Relaxed structures: Cd3HgZn3S7

In Cd3HgZn3S7, every Cd atom was replaced by Be, Mg, Sn or Pb. Each began in the structure of Cd3HgZn3S7, and the atoms and the lattice relaxed within its symmetry.

Cd3HgZn3S7 (R3m), relaxed in HSE06 (VASP):
{"group": "R3m", "cell": {"a": 4.014, "c": 69.614}, "sites": [["Cd", "3a", 0, 0, 0.2889], ["Cd", "3a", 0, 0, 0.4267], ["Cd", "3a", 0, 0, 0.8542], ["Hg", "3a", 0, 0, 0.5712], ["S", "3a", 0, 0, 0.1073], ["S", "3a", 0, 0, 0.2525], ["S", "3a", 0, 0, 0.3902], ["S", "3a", 0, 0, 0.5348], ["S", "3a", 0, 0, 0.6797], ["S", "3a", 0, 0, 0.8177], ["S", "3a", 0, 0, 0.9694], ["Zn", "3a", 0, 0, 0.003], ["Zn", "3a", 0, 0, 0.1409], ["Zn", "3a", 0, 0, 0.7134]]}

Cd3HgZn3S7 (R3m), relaxed in PBEsol (VASP):
{"group": "R3m", "cell": {"a": 3.97, "c": 69.018}, "sites": [["Cd", "3a", 0, 0, 0.1461], ["Cd", "3a", 0, 0, 0.5735], ["Cd", "3a", 0, 0, 0.711], ["Hg", "3a", 0, 0, 0.429], ["S", "3a", 0, 0, 0.0302], ["S", "3a", 0, 0, 0.1826], ["S", "3a", 0, 0, 0.3202], ["S", "3a", 0, 0, 0.4653], ["S", "3a", 0, 0, 0.6099], ["S", "3a", 0, 0, 0.7472], ["S", "3a", 0, 0, 0.8927], ["Zn", "3a", 0, 0, 0.2866], ["Zn", "3a", 0, 0, 0.8592], ["Zn", "3a", 0, 0, 0.9967]]}

Cd3HgZn3S7 (R3m), relaxed in LDA (SIESTA):
{"group": "R3m", "cell": {"a": 3.946, "c": 68.657}, "sites": [["Cd", "3a", 0, 0, 0.1462], ["Cd", "3a", 0, 0, 0.5734], ["Cd", "3a", 0, 0, 0.7109], ["Hg", "3a", 0, 0, 0.429], ["S", "3a", 0, 0, 0.0303], ["S", "3a", 0, 0, 0.1826], ["S", "3a", 0, 0, 0.3202], ["S", "3a", 0, 0, 0.4654], ["S", "3a", 0, 0, 0.6097], ["S", "3a", 0, 0, 0.7471], ["S", "3a", 0, 0, 0.8928], ["Zn", "3a", 0, 0, 0.2864], ["Zn", "3a", 0, 0, 0.8592], ["Zn", "3a", 0, 0, 0.9967]]}

Be3HgZn3S7 (R3m), relaxed in PBEsol (VASP):
{"group": "R3m", "cell": {"a": 3.667, "c": 64.095}, "sites": [["Be", "3a", 0, 0, 0.1462], ["Be", "3a", 0, 0, 0.5712], ["Be", "3a", 0, 0, 0.7121], ["Hg", "3a", 0, 0, 0.4315], ["S", "3a", 0, 0, 0.0358], ["S", "3a", 0, 0, 0.1785], ["S", "3a", 0, 0, 0.3195], ["S", "3a", 0, 0, 0.47], ["S", "3a", 0, 0, 0.6035], ["S", "3a", 0, 0, 0.7443], ["S", "3a", 0, 0, 0.8948], ["Zn", "3a", 0, 0, 0.2838], ["Zn", "3a", 0, 0, 0.8589], ["Zn", "3a", 0, 0, 0.9999]]}

Be3HgZn3S7 (R3m), relaxed in r2SCAN (VASP):
{"group": "R3m", "cell": {"a": 3.688, "c": 64.535}, "sites": [["Be", "3a", 0, 0, 0.1464], ["Be", "3a", 0, 0, 0.5714], ["Be", "3a", 0, 0, 0.7121], ["Hg", "3a", 0, 0, 0.4315], ["S", "3a", 0, 0, 0.0356], ["S", "3a", 0, 0, 0.1786], ["S", "3a", 0, 0, 0.3194], ["S", "3a", 0, 0, 0.47], ["S", "3a", 0, 0, 0.6036], ["S", "3a", 0, 0, 0.7442], ["S", "3a", 0, 0, 0.8947], ["Zn", "3a", 0, 0, 0.2838], ["Zn", "3a", 0, 0, 0.8589], ["Zn", "3a", 0, 0, 0.9997]]}

Mg3HgZn3S7 (R3m), relaxed in PBEsol (VASP):
{"group": "R3m", "cell": {"a": 3.923, "c": 67.658}, "sites": [["Hg", "3a", 0, 0, 0.5704], ["Mg", "3a", 0, 0, 0.2892], ["Mg", "3a", 0, 0, 0.4275], ["Mg", "3a", 0, 0, 0.8545], ["S", "3a", 0, 0, 0.1066], ["S", "3a", 0, 0, 0.2531], ["S", "3a", 0, 0, 0.3913], ["S", "3a", 0, 0, 0.5334], ["S", "3a", 0, 0, 0.6798], ["S", "3a", 0, 0, 0.8183], ["S", "3a", 0, 0, 0.9683], ["Zn", "3a", 0, 0, 0.0026], ["Zn", "3a", 0, 0, 0.1409], ["Zn", "3a", 0, 0, 0.7141]]}

Mg3HgZn3S7 (R3m), relaxed in r2SCAN (VASP):
{"group": "R3m", "cell": {"a": 3.936, "c": 67.883}, "sites": [["Hg", "3a", 0, 0, 0.5703], ["Mg", "3a", 0, 0, 0.2892], ["Mg", "3a", 0, 0, 0.4276], ["Mg", "3a", 0, 0, 0.8544], ["S", "3a", 0, 0, 0.1065], ["S", "3a", 0, 0, 0.2533], ["S", "3a", 0, 0, 0.3916], ["S", "3a", 0, 0, 0.5331], ["S", "3a", 0, 0, 0.6798], ["S", "3a", 0, 0, 0.8184], ["S", "3a", 0, 0, 0.9681], ["Zn", "3a", 0, 0, 0.0025], ["Zn", "3a", 0, 0, 0.1409], ["Zn", "3a", 0, 0, 0.7141]]}

Sn3HgZn3S7 (R3m), unstable to distortion according to a learned potential, relaxed in PBEsol (VASP):
{"group": "R3m", "cell": {"a": 3.864, "c": 81.022}, "sites": [["Hg", "3a", 0, 0, 0.4286], ["S", "3a", 0, 0, 0.0244], ["S", "3a", 0, 0, 0.1862], ["S", "3a", 0, 0, 0.3203], ["S", "3a", 0, 0, 0.4611], ["S", "3a", 0, 0, 0.6157], ["S", "3a", 0, 0, 0.7489], ["S", "3a", 0, 0, 0.8905], ["Sn", "3a", 0, 0, 0.1458], ["Sn", "3a", 0, 0, 0.5752], ["Sn", "3a", 0, 0, 0.709], ["Zn", "3a", 0, 0, 0.29], ["Zn", "3a", 0, 0, 0.8603], ["Zn", "3a", 0, 0, 0.994]]}

Sn3HgZn3S7 (R3m), unstable to distortion according to a learned potential, relaxed in r2SCAN (VASP):
{"group": "R3m", "cell": {"a": 3.891, "c": 83.407}, "sites": [["Hg", "3a", 0, 0, 0.572], ["S", "3a", 0, 0, 0.1091], ["S", "3a", 0, 0, 0.2507], ["S", "3a", 0, 0, 0.3831], ["S", "3a", 0, 0, 0.5388], ["S", "3a", 0, 0, 0.6793], ["S", "3a", 0, 0, 0.8127], ["S", "3a", 0, 0, 0.9759], ["Sn", "3a", 0, 0, 0.2921], ["Sn", "3a", 0, 0, 0.4253], ["Sn", "3a", 0, 0, 0.855], ["Zn", "3a", 0, 0, 0.0067], ["Zn", "3a", 0, 0, 0.1396], ["Zn", "3a", 0, 0, 0.7098]]}

Pb3HgZn3S7 (R3m), unstable to distortion according to a learned potential, relaxed in PBEsol (VASP):
{"group": "R3m", "cell": {"a": 3.945, "c": 79.596}, "sites": [["Hg", "3a", 0, 0, 0.4281], ["Pb", "3a", 0, 0, 0.1461], ["Pb", "3a", 0, 0, 0.5756], ["Pb", "3a", 0, 0, 0.7096], ["S", "3a", 0, 0, 0.0244], ["S", "3a", 0, 0, 0.186], ["S", "3a", 0, 0, 0.3203], ["S", "3a", 0, 0, 0.4608], ["S", "3a", 0, 0, 0.6155], ["S", "3a", 0, 0, 0.749], ["S", "3a", 0, 0, 0.8904], ["Zn", "3a", 0, 0, 0.29], ["Zn", "3a", 0, 0, 0.8602], ["Zn", "3a", 0, 0, 0.994]]}

Pb3HgZn3S7 (R3m), unstable to distortion according to a learned potential, relaxed in r2SCAN (VASP):
{"group": "R3m", "cell": {"a": 3.968, "c": 80.757}, "sites": [["Hg", "3a", 0, 0, 0.428], ["Pb", "3a", 0, 0, 0.1459], ["Pb", "3a", 0, 0, 0.5755], ["Pb", "3a", 0, 0, 0.7092], ["S", "3a", 0, 0, 0.0242], ["S", "3a", 0, 0, 0.1864], ["S", "3a", 0, 0, 0.3203], ["S", "3a", 0, 0, 0.4609], ["S", "3a", 0, 0, 0.6158], ["S", "3a", 0, 0, 0.7491], ["S", "3a", 0, 0, 0.8906], ["Zn", "3a", 0, 0, 0.29], ["Zn", "3a", 0, 0, 0.8604], ["Zn", "3a", 0, 0, 0.9938]]}

Pb3HgZn3S7 (R3m), unstable to distortion according to a learned potential, relaxed in LDA (SIESTA):
{"group": "R3m", "cell": {"a": 3.935, "c": 79.004}, "sites": [["Hg", "3a", 0, 0, 0.5718], ["Pb", "3a", 0, 0, 0.2901], ["Pb", "3a", 0, 0, 0.424], ["Pb", "3a", 0, 0, 0.8535], ["S", "3a", 0, 0, 0.1096], ["S", "3a", 0, 0, 0.2514], ["S", "3a", 0, 0, 0.3848], ["S", "3a", 0, 0, 0.5392], ["S", "3a", 0, 0, 0.6799], ["S", "3a", 0, 0, 0.8143], ["S", "3a", 0, 0, 0.9757], ["Zn", "3a", 0, 0, 0.006], ["Zn", "3a", 0, 0, 0.1397], ["Zn", "3a", 0, 0, 0.7101]]}

Pb3HgZn3S7 (R3m), held on the lattice of Cd3HgZn3S7, relaxed in HSE06 (VASP):
{"group": "R3m", "cell": {"a": 4.015, "c": 69.613}, "sites": [["Hg", "3a", 0, 0, 0.5738], ["Pb", "3a", 0, 0, 0.2899], ["Pb", "3a", 0, 0, 0.4242], ["Pb", "3a", 0, 0, 0.8535], ["S", "3a", 0, 0, 0.1092], ["S", "3a", 0, 0, 0.2496], ["S", "3a", 0, 0, 0.3835], ["S", "3a", 0, 0, 0.5384], ["S", "3a", 0, 0, 0.6789], ["S", "3a", 0, 0, 0.8128], ["S", "3a", 0, 0, 0.975], ["Zn", "3a", 0, 0, 0.0078], ["Zn", "3a", 0, 0, 0.1418], ["Zn", "3a", 0, 0, 0.7117]]}

Pb3HgZn3S7 (R3m), held on the lattice of Cd3HgZn3S7, relaxed in PBEsol (VASP):
{"group": "R3m", "cell": {"a": 3.97, "c": 69.018}, "sites": [["Hg", "3a", 0, 0, 0.4267], ["Pb", "3a", 0, 0, 0.1475], ["Pb", "3a", 0, 0, 0.5762], ["Pb", "3a", 0, 0, 0.7101], ["S", "3a", 0, 0, 0.0243], ["S", "3a", 0, 0, 0.1882], ["S", "3a", 0, 0, 0.3207], ["S", "3a", 0, 0, 0.462], ["S", "3a", 0, 0, 0.6168], ["S", "3a", 0, 0, 0.7501], ["S", "3a", 0, 0, 0.8904], ["Zn", "3a", 0, 0, 0.2878], ["Zn", "3a", 0, 0, 0.8577], ["Zn", "3a", 0, 0, 0.9916]]}

Pb3HgZn3S7 (R3m), held on the lattice of Cd3HgZn3S7, relaxed in r2SCAN (VASP):
{"group": "R3m", "cell": {"a": 3.997, "c": 69.586}, "sites": [["Hg", "3a", 0, 0, 0.5737], ["Pb", "3a", 0, 0, 0.2899], ["Pb", "3a", 0, 0, 0.4239], ["Pb", "3a", 0, 0, 0.8531], ["S", "3a", 0, 0, 0.1094], ["S", "3a", 0, 0, 0.2498], ["S", "3a", 0, 0, 0.3833], ["S", "3a", 0, 0, 0.5384], ["S", "3a", 0, 0, 0.6791], ["S", "3a", 0, 0, 0.8124], ["S", "3a", 0, 0, 0.9754], ["Zn", "3a", 0, 0, 0.008], ["Zn", "3a", 0, 0, 0.1419], ["Zn", "3a", 0, 0, 0.7117]]}
